Relaxed structures: Sr2PdCuAs2

In Sr2PdCuAs2, every Pd atom was replaced by Zn, Pt or Au. Each began in the structure of Sr2PdCuAs2, and the atoms and the lattice relaxed within its symmetry.

Sr2PdCuAs2 (P-6m2), relaxed in WC (GPAW):
{"group": "P-6m2", "cell": {"a": 4.239, "c": 8.729}, "sites": [["As", "1d", "1/3", "2/3", 0.5], ["As", "1e", "2/3", "1/3", 0], ["Cu", "1f", "2/3", "1/3", 0.5], ["Pd", "1c", "1/3", "2/3", 0], ["Sr", "2g", 0, 0, 0.2495]]}

Sr2PdCuAs2 (P-6m2), relaxed in SCAN (GPAW):
{"group": "P-6m2", "cell": {"a": 4.236, "c": 8.837}, "sites": [["As", "1d", "1/3", "2/3", 0.5], ["As", "1e", "2/3", "1/3", 0], ["Cu", "1f", "2/3", "1/3", 0.5], ["Pd", "1c", "1/3", "2/3", 0], ["Sr", "2g", 0, 0, 0.2493]]}

Sr2PdCuAs2 (P-6m2), relaxed in HSE06 (our DFT code):
{"group": "P-6m2", "cell": {"a": 4.277, "c": 8.785}, "sites": [["As", "1d", "1/3", "2/3", 0.5], ["As", "1e", "2/3", "1/3", 0], ["Cu", "1f", "2/3", "1/3", 0.5], ["Pd", "1c", "1/3", "2/3", 0], ["Sr", "2g", 0, 0, 0.2508]]}

Sr2PdCuAs2 (P-6m2), relaxed in BLYP (SIESTA):
{"group": "P-6m2", "cell": {"a": 4.389, "c": 8.911}, "sites": [["As", "1d", "1/3", "2/3", 0.5], ["As", "1e", "2/3", "1/3", 0], ["Cu", "1f", "2/3", "1/3", 0.5], ["Pd", "1c", "1/3", "2/3", 0], ["Sr", "2g", 0, 0, 0.2484]]}

Sr2ZnCuAs2 (P-6m2), relaxed in PBEsol (our DFT code):
{"group": "P-6m2", "cell": {"a": 4.189, "c": 8.886}, "sites": [["As", "1d", "1/3", "2/3", 0.5], ["As", "1e", "2/3", "1/3", 0], ["Cu", "1f", "2/3", "1/3", 0.5], ["Sr", "2g", 0, 0, 0.2642], ["Zn", "1c", "1/3", "2/3", 0]]}

Sr2ZnCuAs2 (P-6m2), relaxed in WC (GPAW):
{"group": "P-6m2", "cell": {"a": 4.206, "c": 8.899}, "sites": [["As", "1d", "1/3", "2/3", 0.5], ["As", "1e", "2/3", "1/3", 0], ["Cu", "1f", "2/3", "1/3", 0.5], ["Sr", "2g", 0, 0, 0.2639], ["Zn", "1c", "1/3", "2/3", 0]]}

Sr2ZnCuAs2 (P-6m2), relaxed in TM (VASP):
{"group": "P-6m2", "cell": {"a": 4.204, "c": 8.856}, "sites": [["As", "1d", "1/3", "2/3", 0.5], ["As", "1e", "2/3", "1/3", 0], ["Cu", "1f", "2/3", "1/3", 0.5], ["Sr", "2g", 0, 0, 0.2635], ["Zn", "1c", "1/3", "2/3", 0]]}

Sr2ZnCuAs2 (P-6m2), relaxed in SCAN (GPAW):
{"group": "P-6m2", "cell": {"a": 4.2, "c": 9.051}, "sites": [["As", "1d", "1/3", "2/3", 0.5], ["As", "1e", "2/3", "1/3", 0], ["Cu", "1f", "2/3", "1/3", 0.5], ["Sr", "2g", 0, 0, 0.2643], ["Zn", "1c", "1/3", "2/3", 0]]}

Sr2ZnCuAs2 (P-6m2), relaxed in HSE06 (our DFT code):
{"group": "P-6m2", "cell": {"a": 4.243, "c": 9.049}, "sites": [["As", "1d", "1/3", "2/3", 0.5], ["As", "1e", "2/3", "1/3", 0], ["Cu", "1f", "2/3", "1/3", 0.5], ["Sr", "2g", 0, 0, 0.2652], ["Zn", "1c", "1/3", "2/3", 0]]}

Sr2ZnCuAs2 (P-6m2), relaxed in BLYP (SIESTA):
{"group": "P-6m2", "cell": {"a": 4.364, "c": 9.015}, "sites": [["As", "1d", "1/3", "2/3", 0.5], ["As", "1e", "2/3", "1/3", 0], ["Cu", "1f", "2/3", "1/3", 0.5], ["Sr", "2g", 0, 0, 0.2632], ["Zn", "1c", "1/3", "2/3", 0]]}

Sr2PtCuAs2 (P-6m2), relaxed in PBEsol (our DFT code):
{"group": "P-6m2", "cell": {"a": 4.219, "c": 8.763}, "sites": [["As", "1d", "1/3", "2/3", 0.5], ["As", "1e", "2/3", "1/3", 0], ["Cu", "1f", "2/3", "1/3", 0.5], ["Pt", "1c", "1/3", "2/3", 0], ["Sr", "2g", 0, 0, 0.2497]]}

Sr2PtCuAs2 (P-6m2), relaxed in WC (GPAW):
{"group": "P-6m2", "cell": {"a": 4.236, "c": 8.775}, "sites": [["As", "1d", "1/3", "2/3", 0.5], ["As", "1e", "2/3", "1/3", 0], ["Cu", "1f", "2/3", "1/3", 0.5], ["Pt", "1c", "1/3", "2/3", 0], ["Sr", "2g", 0, 0, 0.2497]]}

Sr2PtCuAs2 (P-6m2), relaxed in SCAN (GPAW):
{"group": "P-6m2", "cell": {"a": 4.215, "c": 8.909}, "sites": [["As", "1d", "1/3", "2/3", 0.5], ["As", "1e", "2/3", "1/3", 0], ["Cu", "1f", "2/3", "1/3", 0.5], ["Pt", "1c", "1/3", "2/3", 0], ["Sr", "2g", 0, 0, 0.2481]]}

Sr2PtCuAs2 (P-6m2), relaxed in HSE06 (our DFT code):
{"group": "P-6m2", "cell": {"a": 4.258, "c": 8.875}, "sites": [["As", "1d", "1/3", "2/3", 0.5], ["As", "1e", "2/3", "1/3", 0], ["Cu", "1f", "2/3", "1/3", 0.5], ["Pt", "1c", "1/3", "2/3", 0], ["Sr", "2g", 0, 0, 0.2499]]}

Sr2PtCuAs2 (P-6m2), relaxed in BLYP (SIESTA):
{"group": "P-6m2", "cell": {"a": 4.378, "c": 8.948}, "sites": [["As", "1d", "1/3", "2/3", 0.5], ["As", "1e", "2/3", "1/3", 0], ["Cu", "1f", "2/3", "1/3", 0.5], ["Pt", "1c", "1/3", "2/3", 0], ["Sr", "2g", 0, 0, 0.2481]]}

Sr2AuCuAs2 (P-6m2), relaxed in PBEsol (our DFT code):
{"group": "P-6m2", "cell": {"a": 4.348, "c": 8.428}, "sites": [["As", "1d", "1/3", "2/3", 0.5], ["As", "1e", "2/3", "1/3", 0], ["Au", "1c", "1/3", "2/3", 0], ["Cu", "1f", "2/3", "1/3", 0.5], ["Sr", "2g", 0, 0, 0.2534]]}

Sr2AuCuAs2 (P-6m2), relaxed in WC (GPAW):
{"group": "P-6m2", "cell": {"a": 4.366, "c": 8.453}, "sites": [["As", "1d", "1/3", "2/3", 0.5], ["As", "1e", "2/3", "1/3", 0], ["Au", "1c", "1/3", "2/3", 0], ["Cu", "1f", "2/3", "1/3", 0.5], ["Sr", "2g", 0, 0, 0.2537]]}

Sr2AuCuAs2 (P-6m2), relaxed in TM (VASP):
{"group": "P-6m2", "cell": {"a": 4.371, "c": 8.349}, "sites": [["As", "1d", "1/3", "2/3", 0.5], ["As", "1e", "2/3", "1/3", 0], ["Au", "1c", "1/3", "2/3", 0], ["Cu", "1f", "2/3", "1/3", 0.5], ["Sr", "2g", 0, 0, 0.2531]]}

Sr2AuCuAs2 (P-6m2), relaxed in SCAN (GPAW):
{"group": "P-6m2", "cell": {"a": 4.355, "c": 8.58}, "sites": [["As", "1d", "1/3", "2/3", 0.5], ["As", "1e", "2/3", "1/3", 0], ["Au", "1c", "1/3", "2/3", 0], ["Cu", "1f", "2/3", "1/3", 0.5], ["Sr", "2g", 0, 0, 0.2531]]}

Sr2AuCuAs2 (P-6m2), relaxed in HSE06 (our DFT code):
{"group": "P-6m2", "cell": {"a": 4.403, "c": 8.519}, "sites": [["As", "1d", "1/3", "2/3", 0.5], ["As", "1e", "2/3", "1/3", 0], ["Au", "1c", "1/3", "2/3", 0], ["Cu", "1f", "2/3", "1/3", 0.5], ["Sr", "2g", 0, 0, 0.2528]]}

Sr2AuCuAs2 (P-6m2), relaxed in BLYP (SIESTA):
{"group": "P-6m2", "cell": {"a": 4.518, "c": 8.676}, "sites": [["As", "1d", "1/3", "2/3", 0.5], ["As", "1e", "2/3", "1/3", 0], ["Au", "1c", "1/3", "2/3", 0], ["Cu", "1f", "2/3", "1/3", 0.5], ["Sr", "2g", 0, 0, 0.2531]]}
